Relaxed structures: Hf6ZrC3N4

One point defect at a time was put into Hf6ZrC3N4: C vacancy (site 2 of 2); Hf vacancy (next to 6 C). The perfect cell has 42 atoms. Its lattice was held, and the atoms relaxed.

A neutral C vacancy (site 2 of 2) in Hf6ZrC3N4 (C2/m), 42-atom cell, relaxed in r2SCAN:
{"group": "C2/m", "cell": {"a": 5.623, "b": 9.739, "c": 18.617, "beta": 95.78}, "sites": [["C", "4h", 0, 0.3334, 0.5], ["C", "4i", 0.2142, 0.5, 0.6458], ["C", "8j", 0.2159, 0.1673, 0.6458], ["Hf", "4i", 0.0711, 0, 0.7131], ["Hf", "4i", 0.1275, 0.5, 0.4256], ["Hf", "4i", 0.2128, 0, 0.1405], ["Hf", "8j", 0.0721, 0.3334, 0.7156], ["Hf", "8j", 0.1488, 0.1738, 0.4256], ["Hf", "8j", 0.2138, 0.3337, 0.1405], ["N", "4i", 0.0703, 0.5, 0.21], ["N", "4i", 0.142, 0, 0.9251], ["N", "8j", 0.0699, 0.1664, 0.21], ["N", "8j", 0.1416, 0.3333, 0.9249], ["Zr", "2b", 0, 0.5, 0], ["Zr", "4g", 0, 0.1666, 0]]}

A neutral C vacancy (site 2 of 2) in Hf6ZrC3N4 (C2/m), 42-atom cell, relaxed in PBEsol:
{"group": "C2/m", "cell": {"a": 5.588, "b": 9.679, "c": 18.486, "beta": 95.78}, "sites": [["C", "4h", 0, 0.3334, 0.5], ["C", "4i", 0.2141, 0.5, 0.6454], ["C", "8j", 0.2158, 0.1673, 0.6455], ["Hf", "4i", 0.0714, 0, 0.7138], ["Hf", "4i", 0.1284, 0.5, 0.4255], ["Hf", "4i", 0.2129, 0, 0.1406], ["Hf", "8j", 0.0723, 0.3334, 0.7162], ["Hf", "8j", 0.1484, 0.1734, 0.4255], ["Hf", "8j", 0.2138, 0.3336, 0.1406], ["N", "4i", 0.0704, 0.5, 0.2103], ["N", "4i", 0.1423, 0, 0.9261], ["N", "8j", 0.07, 0.1664, 0.2103], ["N", "8j", 0.1419, 0.3334, 0.9259], ["Zr", "2b", 0, 0.5, 0], ["Zr", "4g", 0, 0.1666, 0]]}

A neutral Hf vacancy (next to 6 C) in Hf6ZrC3N4 (C2/m), 42-atom cell, relaxed in r2SCAN:
41
Lattice="0 5.6226 0 -4.8693 2.8113 0 0 -1.8742 18.5224" pbc="T T T"
N -3.247 1.875 1.388
N 0 1.872 1.389
N -1.622 4.686 1.388
Hf -1.63 0.941 2.617
Hf 0 3.74 2.616
Hf -3.239 3.752 2.617
N 0 0.001 3.844
N -1.623 2.811 3.821
N -3.247 5.622 3.821
Hf 0 1.815 5.396
Hf -3.296 1.903 5.395
Hf -1.573 4.714 5.395
C -1.706 0.984 6.464
C 0 3.653 6.464
C -3.164 3.796 6.464
Hf -1.624 2.812 7.969
Hf -3.246 5.623 7.969
C -3.152 1.819 9.324
C 0 1.983 9.324
C -1.718 4.63 9.324
Hf -1.59 0.919 10.532
Hf -3.279 3.731 10.532
Hf 0 3.787 10.531
C 0 0 11.984
C -1.623 2.811 12.021
C -3.246 5.623 12.021
Hf -3.237 1.87 13.205
Hf 0 1.885 13.205
Hf -1.632 4.681 13.205
N -1.622 0.936 14.636
N -3.248 3.747 14.636
N 0 3.75 14.635
Hf 0 -0.001 15.924
Hf -1.622 2.812 15.933
Hf -3.247 5.623 15.933
N -3.247 1.875 17.128
N 0 1.872 17.128
N -1.622 4.686 17.128
Zr -1.623 0.937 18.505
Zr -3.247 3.748 18.505
Zr 0 3.749 18.503

A neutral Hf vacancy (next to 6 C) in Hf6ZrC3N4 (C2/m), 42-atom cell, relaxed in PBEsol:
41
Lattice="0 5.5879 0 -4.8393 2.794 0 -0.0001 -1.8626 18.3915" pbc="T T T"
N -3.227 1.864 1.361
N 0 1.861 1.362
N -1.612 4.658 1.361
Hf -1.619 0.935 2.6
Hf -3.221 3.729 2.6
Hf 0 3.719 2.6
N 0 0.001 3.836
N -1.612 2.795 3.819
N -3.227 5.589 3.819
Hf 0 1.807 5.333
Hf -3.273 1.889 5.332
Hf -1.566 4.683 5.332
C -1.686 0.973 6.436
C 0 3.642 6.436
C -3.154 3.767 6.436
Hf -1.614 2.794 7.895
Hf -3.226 5.588 7.895
C -3.146 1.815 9.244
C 0 1.954 9.243
C -1.693 4.609 9.244
Hf -1.587 0.916 10.475
Hf -3.253 3.71 10.475
Hf 0 3.756 10.475
C 0 -0.001 11.88
C -1.613 2.794 11.913
C -3.226 5.587 11.913
Hf -3.217 1.858 13.129
Hf 0 1.873 13.129
Hf -1.622 4.652 13.129
N -1.612 0.93 14.521
N -3.228 3.724 14.521
N 0 3.728 14.52
Hf 0 -0.001 15.81
Hf -1.612 2.794 15.816
Hf -3.227 5.588 15.816
N -3.227 1.864 17.029
N 0 1.861 17.029
N -1.613 4.658 17.029
Zr -1.612 0.931 18.38
Zr -3.227 3.725 18.38
Zr 0 3.726 18.375
